Trigonal MgGeNP from first principles

The starting structure is that of AlN (P6_3mc), with half of the N replaced by P and Al replaced by equal parts of Mg and Ge in one ordered arrangement.

VASP relaxed the cell in PBEsol, with PBE PAW potentials (N, Mg, P, Ge_d), a 520 eV cutoff, Gaussian smearing of 0.1 eV. A copy was also relaxed with the machine-learned potential PET-OMat-S.

Computing times, on virtual CPUs of a shared server
Method | k-points | One run
PBEsol (VASP) | 12×12×5 | 45 s on 1 CPU
rSCAN (VASP) | 12×12×5 | 2.2 min on 1 CPU
PET-OMat-S | n/a | under 1 s on 1 CPU
One run is the wall time to compute the 4-atom cell from scratch, at fixed geometry with those k-points, plus any analysis of its bands, orbitals and charges, which differs between methods.

A machine-learned potential finds that this structure, once disturbed, distorts and gains at least 326 meV per atom. The density of states is a broadened average over interpolated bands, and can be 20% or more from the value at the Fermi level itself. The formation energy's elemental references include orthorhombic P. The Fermi velocity is from interpolated bands, which at times puts it 10 to 20% too low.

The crystal is trigonal (P3m1). Its primitive cell in POSCAR format:
MgGeNP
1.0
3.4276 0 0
-1.7138 2.9684 0
0 0 6.4097
N Mg P Ge
1 1 1 1
Direct
0 0 0.8857
0 0 0.5625
0.6667 0.3333 0.335
0.6667 0.3333 0.9768

Property | Method and value
Formation energy (eV/atom) | PBEsol gives 0.100, PET-OMat-S gives 0.104
Volume per atom (Å³) | PBEsol gives 16.30, PET-OMat-S gives 16.96
Density of states at E_F (states/eV per atom) | PBEsol gives 0.50
Mean Fermi velocity (10⁵ m/s) | PBEsol gives 4.2

It has no band gap in PBEsol. Local-orbital PBE+D3 in the program CP2K has no result, as it failed a test of convergence.

At 0 K, PET-OMat-S finds it unstable against strain. In PBEsol it is unstable against its elements.